Relaxed structures: GaAlP2

One point defect at a time was put into GaAlP2: Ga-on-Al antisite; Al-on-Ga antisite; Ga interstitial. The perfect cell has 28 atoms. Its lattice was held, and the atoms relaxed.

A neutral Ga-on-Al antisite in GaAlP2 (R3m), 28-atom cell, relaxed in PBE (VASP):
{"group": "R3", "cell": {"a": 10.301, "c": 19.07}, "sites": [["Al", "9b", 0.0475, 0.8095, 0.8808], ["Al", "9b", 0.143, 0.4286, 0.2141], ["Ga", "3a", 0, 0, 0.2142], ["Ga", "3a", 0, 0, 0.7143], ["Ga", "9b", 0.0476, 0.8094, 0.381], ["Ga", "9b", 0.1429, 0.4286, 0.7144], ["P", "3a", 0, 0, 0.3393], ["P", "3a", 0, 0, 0.8396], ["P", "9b", 0.0476, 0.8096, 0.0057], ["P", "9b", 0.0477, 0.8096, 0.5063], ["P", "9b", 0.1425, 0.4281, 0.8396], ["P", "9b", 0.1428, 0.4285, 0.339]]}

A neutral Ga interstitial in GaAlP2 (R3m), 28-atom cell, relaxed in PBE (VASP):
{"group": "R3", "cell": {"a": 10.301, "c": 19.07}, "sites": [["Al", "3a", 0, 0, 0.9323], ["Al", "9b", 0.0457, 0.8045, 0.6], ["Al", "9b", 0.1313, 0.4133, 0.9288], ["Ga", "3a", 0, 0, 0.3134], ["Ga", "3a", 0, 0, 0.4473], ["Ga", "9b", 0.0467, 0.8096, 0.098], ["Ga", "9b", 0.1457, 0.4303, 0.4298], ["P", "3a", 0, 0, 0.0561], ["P", "3a", 0, 0, 0.568], ["P", "9b", 0.0486, 0.8107, 0.2231], ["P", "9b", 0.0491, 0.8092, 0.7232], ["P", "9b", 0.1423, 0.4278, 0.0569], ["P", "9b", 0.1525, 0.4297, 0.5548]]}
